Relaxed structures: Sc2SeTe2

Shear strain was applied to Sc2SeTe2 between [1-100] and [11-20]. The strain is the decrease of the right angle between them, in hundredths of a radian. Only the atoms relaxed in the strained cells.

Sc2SeTe2 (R-3m), relaxed in optB86b-vdW (VASP):
{"group": "R-3m", "cell": {"a": 3.971, "c": 29.533}, "sites": [["Sc", "6c", 0, 0, 0.3905], ["Se", "3a", 0, 0, 0], ["Te", "6c", 0, 0, 0.2204]]}

Sc2SeTe2 (R-3m), +0.75% shear strain between [1-100] and [11-20], relaxed in r2SCAN+rVV10 (our DFT code):
{"group": "P-1", "cell": {"a": 3.982, "b": 3.995, "c": 10.193, "alpha": 78.75, "beta": 78.76, "gamma": 60.32}, "sites": [["Sc", "2i", 0.3904, 0.3895, 0.8288], ["Se", "1a", 0, 0, 0], ["Te", "2i", 0.222, 0.2214, 0.334]]}

Sc2SeTe2 (R-3m), +0.75% shear strain between [1-100] and [11-20], relaxed in rVV10 (our DFT code):
{"group": "P-1", "cell": {"a": 4.02, "b": 4.033, "c": 10.22, "alpha": 78.67, "beta": 78.68, "gamma": 60.32}, "sites": [["Sc", "2i", 0.3909, 0.3898, 0.8274], ["Se", "1a", 0, 0, 0], ["Te", "2i", 0.2209, 0.2204, 0.3372]]}

Sc2SeTe2 (R-3m), +1.5% shear strain between [1-100] and [11-20], relaxed in r2SCAN+rVV10 (our DFT code):
{"group": "P-1", "cell": {"a": 3.969, "b": 3.995, "c": 10.191, "alpha": 78.79, "beta": 78.82, "gamma": 60.65}, "sites": [["Sc", "2i", 0.3905, 0.3886, 0.8287], ["Se", "1a", 0, 0, 0], ["Te", "2i", 0.2219, 0.2208, 0.334]]}

Sc2SeTe2 (R-3m), +1.5% shear strain between [1-100] and [11-20], relaxed in rVV10 (our DFT code):
{"group": "P-1", "cell": {"a": 4.007, "b": 4.033, "c": 10.219, "alpha": 78.72, "beta": 78.74, "gamma": 60.65}, "sites": [["Sc", "2i", 0.391, 0.3888, 0.8274], ["Se", "1a", 0, 0, 0], ["Te", "2i", 0.2208, 0.2199, 0.3372]]}

Sc2SeTe2 (R-3m), +2.25% shear strain between [1-100] and [11-20], relaxed in r2SCAN+rVV10 (our DFT code):
{"group": "P-1", "cell": {"a": 3.957, "b": 3.996, "c": 10.189, "alpha": 78.84, "beta": 78.88, "gamma": 60.97}, "sites": [["Sc", "2i", 0.3907, 0.3877, 0.8287], ["Se", "1a", 0, 0, 0], ["Te", "2i", 0.2216, 0.2203, 0.334]]}

Sc2SeTe2 (R-3m), +2.25% shear strain between [1-100] and [11-20], relaxed in rVV10 (our DFT code):
{"group": "P-1", "cell": {"a": 3.994, "b": 4.034, "c": 10.217, "alpha": 78.76, "beta": 78.8, "gamma": 60.97}, "sites": [["Sc", "2i", 0.3912, 0.3877, 0.8274], ["Se", "1a", 0, 0, 0], ["Te", "2i", 0.2206, 0.2194, 0.3372]]}

Sc2SeTe2 (R-3m), +2.25% shear strain between [1-100] and [11-20], relaxed in optB86b-vdW (VASP):
{"group": "P-1", "cell": {"a": 3.932, "b": 3.971, "c": 10.103, "alpha": 78.81, "beta": 78.85, "gamma": 60.97}, "sites": [["Sc", "2i", 0.3906, 0.3888, 0.8285], ["Se", "1a", 0, 0, 0], ["Te", "2i", 0.2202, 0.2175, 0.339]]}

Sc2SeTe2 (R-3m), +2.25% shear strain between [1-100] and [11-20], relaxed in LDA (CP2K):
{"group": "P-1", "cell": {"a": 3.858, "b": 3.896, "c": 9.91, "alpha": 78.81, "beta": 78.85, "gamma": 60.97}, "sites": [["Sc", "2i", 0.3901, 0.3882, 0.8303], ["Se", "1a", 0, 0, 0], ["Te", "2i", 0.2198, 0.2172, 0.34]]}
